Relaxed structures: Mg2CdHg2S5

Films of Mg2CdHg2S5 with (100) faces were cut to different thicknesses. Each has the bulk's composition, and bare surfaces. Indices refer to the conventional cell of the ordered crystal (I-4m2). The in-plane lattice was held at the bulk's, and all atoms relaxed.

Mg2CdHg2S5 (I-4m2), relaxed in PBE+D3 (SIESTA):
{"group": "I-4m2", "cell": {"a": 4.147, "c": 28.568}, "sites": [["Cd", "2b", 0, 0, 0.5], ["Hg", "4e", 0, 0, 0.1041], ["Mg", "4e", 0, 0, 0.297], ["S", "2c", 0, 0.5, 0.25], ["S", "4f", 0, 0.5, 0.0511], ["S", "4f", 0, 0.5, 0.6571]]}

The (100) surface of Mg2CdHg2S5 (I-4m2), 4.1 Å film, relaxed in LDA (VASP) (doubtful: the cells may differ in a second way, such as a distortion that only some of them made, so their differences needn't come from the stated change):
20
Lattice="4.0764 0 0 0 28.2397 0 0 0 15.0382" pbc="T T F"
S 0 24.133 4.196
Mg 2.038 23.07 4.788
S 0 17.456 5.373
Mg 0 19.807 5.603
S 2.038 20.956 5.791
Hg 0 25.592 6.14
S 0 1.74 6.203
Cd 2.038 0.447 6.592
Hg 2.038 16.935 6.644
S 2.038 26.361 7.296
S 0 12.241 7.742
Hg 0 2.815 8.394
Cd 0 14.567 8.446
S 2.038 15.86 8.836
Hg 2.038 11.472 8.899
S 0 6.836 9.247
Mg 2.038 5.687 9.436
S 2.038 3.336 9.665
Mg 0 8.95 10.25
S 2.038 10.014 10.842

The (100) surface of Mg2CdHg2S5 (I-4m2), 6.1 Å film, relaxed in LDA (VASP) (doubtful: the cells may differ in a second way, such as a distortion that only some of them made, so their differences needn't come from the stated change):
30
Lattice="4.0764 0 0 0 28.2397 0 0 0 17.0764" pbc="T T F"
S 0 1.34 6.296
S 0 23.902 6.271
S 0 12.68 6.361
S 0 18.619 6.419
S 0 6.893 6.483
Mg 2.038 5.763 6.834
Mg 2.038 22.835 6.783
Cd 2.038 0.14 6.862
Hg 2.038 11.457 6.939
Hg 2.038 17.392 6.967
Hg 0 2.523 8.538
S 2.038 4.066 8.538
Mg 0 8.168 8.538
S 2.038 9.535 8.538
Cd 0 13.94 8.538
S 2.038 15.441 8.538
Mg 0 19.837 8.538
S 2.038 21.192 8.538
Hg 0 24.987 8.538
S 2.038 26.564 8.538
Hg 2.038 11.457 10.137
Hg 2.038 17.392 10.109
Cd 2.038 0.14 10.215
Mg 2.038 5.763 10.243
Mg 2.038 22.835 10.294
S 0 6.893 10.593
S 0 12.68 10.716
S 0 18.619 10.658
S 0 1.34 10.78
S 0 23.902 10.806

The (100) surface of Mg2CdHg2S5 (I-4m2), 8.2 Å film, relaxed in LDA (VASP) (doubtful: the cells may differ in a second way, such as a distortion that only some of them made, so their differences needn't come from the stated change):
40
Lattice="4.0764 0 0 0 28.2397 0 0 0 19.1146" pbc="T T F"
S 0 6.88 5.837
S 0 13.04 6.038
S 0 0.892 6.248
Mg 2.038 5.832 6.386
Hg 2.038 11.815 6.635
S 0 23.594 6.829
S 0 18.882 6.896
Cd 2.038 28.133 7.16
Hg 2.038 17.635 7.448
Mg 2.038 22.624 7.538
Mg 0 8.407 7.68
S 2.038 9.718 7.94
Hg 0 2.645 7.99
S 2.038 4.146 8.106
Cd 0 14.191 8.231
S 2.038 15.558 8.761
Hg 0 25.024 8.845
S 2.038 26.546 9.018
Mg 0 19.824 9.111
S 2.038 21.131 9.396
S 0 7.011 9.718
Mg 2.038 5.704 10.003
S 0 12.426 10.097
Hg 2.038 10.904 10.27
S 0 1.438 10.354
Cd 2.038 0.071 10.883
S 0 18.266 11.008
Hg 2.038 16.765 11.125
S 0 23.838 11.175
Mg 2.038 22.527 11.434
Mg 0 8.504 11.576
Hg 0 3.515 11.667
Cd 0 14.013 11.955
S 2.038 4.762 12.219
S 2.038 9.475 12.285
Hg 0 25.935 12.479
Mg 0 19.952 12.729
S 2.038 15.011 12.867
S 2.038 27.16 13.077
S 2.038 21 13.277

The (100) surface of Mg2CdHg2S5 (I-4m2), 8.2 Å film, relaxed in PBE+D3 (SIESTA) (doubtful: the cells may differ in a second way, such as a distortion that only some of them made, so their differences needn't come from the stated change):
40
Lattice="4.1473 0 0 0 28.5633 0 0 0 19.1146" pbc="T T F"
S 0 6.965 5.753
S 0 13.182 5.905
S 0 0.889 6.174
Mg 2.074 5.894 6.347
Hg 2.074 11.914 6.569
S 0 23.897 6.715
S 0 19.128 6.799
Cd 2.074 28.411 7.14
Hg 2.074 17.824 7.387
Mg 2.074 22.857 7.413
Mg 0 8.494 7.66
Hg 0 2.69 7.946
S 2.074 9.8 7.928
S 2.074 4.215 8.124
Cd 0 14.387 8.124
S 2.074 15.728 8.758
Hg 0 25.319 8.811
Mg 0 20.073 9.062
S 2.074 26.853 9.083
S 2.074 21.395 9.354
S 0 7.114 9.761
S 0 12.571 10.031
Mg 2.074 5.792 10.053
Hg 2.074 11.038 10.304
S 0 1.446 10.357
Cd 2.074 0.106 10.991
S 0 18.497 10.991
Hg 2.074 16.971 11.169
S 0 24.082 11.187
Mg 2.074 22.776 11.455
Hg 0 3.542 11.727
Mg 0 8.575 11.701
Cd 0 14.129 11.975
S 2.074 4.846 12.316
S 2.074 9.615 12.4
Hg 0 26.195 12.546
Mg 0 20.175 12.768
S 2.074 15.17 12.941
S 2.074 27.464 13.209
S 2.074 21.246 13.362
